Relaxed structures: Zn2AsBr

Films of Zn2AsBr with (11-20) faces were cut to different thicknesses. Each has the bulk's composition, and bare surfaces. Indices refer to the conventional cell of the ordered crystal (R3m). The in-plane lattice was held at the bulk's, and all atoms relaxed.

The (11-20) surface of Zn2AsBr (R3m), 4.0 Å film, relaxed in LDA:
8
Lattice="7.0206 0.0001 0 -2.336 6.6137 0 0 0 15.0248" pbc="T T F"
As -1.189 5.611 6.021
Br 3.724 2.265 6.815
Zn 0.721 6.506 6.944
Zn -0.904 3.805 7.46
Zn 0.264 0.499 7.564
Zn 1.889 3.199 8.081
Br 2.556 5.572 8.21
As -0.021 2.305 9.004

The (11-20) surface of Zn2AsBr (R3m), 6.1 Å film, relaxed in LDA:
12
Lattice="7.0206 0.0001 0 -2.336 6.6137 0 0 0 17.0497" pbc="T T F"
As -1.44 5.774 6.199
Br 3.732 2.368 6.664
Zn 2.879 0.114 6.864
Zn -0.741 3.752 7.056
As 0.121 2.172 8.525
Zn 2.242 3.132 8.525
Br 2.346 5.7 8.525
Zn -1.844 6.316 8.525
Zn -0.741 3.752 9.994
Zn 2.879 0.114 10.186
Br 3.732 2.368 10.386
As -1.44 5.774 10.85

The (11-20) surface of Zn2AsBr (R3m), 8.1 Å film, relaxed in LDA:
16
Lattice="7.0206 0.0001 0 -2.336 6.6137 0 0 0 19.0745" pbc="T T F"
As -1.327 5.806 6.026
Zn 2.959 0.014 6.922
Br 3.678 2.361 6.868
Zn -0.83 3.894 7.211
Zn -1.867 6.599 8.234
Zn 2.089 3.104 8.546
Br 2.417 5.683 8.452
As -0.079 2.301 8.718
As -1.247 5.608 10.357
Zn 0.921 6.411 10.529
Br 3.585 2.376 10.622
Zn -0.699 3.292 10.84
Zn 0.338 0.587 11.864
Zn 1.791 3.321 12.152
Br 2.51 5.668 12.206
As -0.159 2.499 13.049

The (11-20) surface of Zn2AsBr (R3m), 10.1 Å film, relaxed in LDA:
20
Lattice="7.0206 0.0001 0 -2.336 6.6137 0 0 0 21.0993" pbc="T T F"
As -1.383 5.863 6.115
Br 3.71 2.399 6.833
Zn 2.909 0.107 6.959
Zn -0.784 3.884 7.096
Zn -1.885 6.55 8.371
As -0.036 2.288 8.562
Zn 2.126 3.1 8.568
Br 2.344 5.719 8.6
Br 3.61 2.38 10.55
Zn -0.648 3.411 10.55
As -1.367 5.675 10.55
Zn 0.829 6.426 10.55
As -0.036 2.288 12.537
Zn 2.126 3.1 12.532
Br 2.344 5.719 12.499
Zn -1.885 6.55 12.728
Zn -0.784 3.884 14.003
Zn 2.909 0.107 14.14
Br 3.71 2.399 14.266
As -1.383 5.863 14.984
